Relaxed structures: GeHf3O8

In GeHf3O8, a fraction x of the Hf atoms was replaced by Sn. Every composition used one cell of 12 atoms with 3 of these sites, and the atoms and the lattice relaxed.

GeSn3O8 (P-4m2), unstable to distortion according to a learned potential, relaxed in PBEsol (VASP):
{"group": "P-4m2", "cell": {"a": 6.071, "c": 8.669}, "sites": [["Ge", "1b", 0.5, 0.5, 0], ["O", "4j", 0, 0.248, 0.3648], ["O", "4k", 0.2642, 0.5, 0.1122], ["Sn", "1d", 0, 0, 0.5], ["Sn", "2g", 0, 0.5, 0.2335]]}
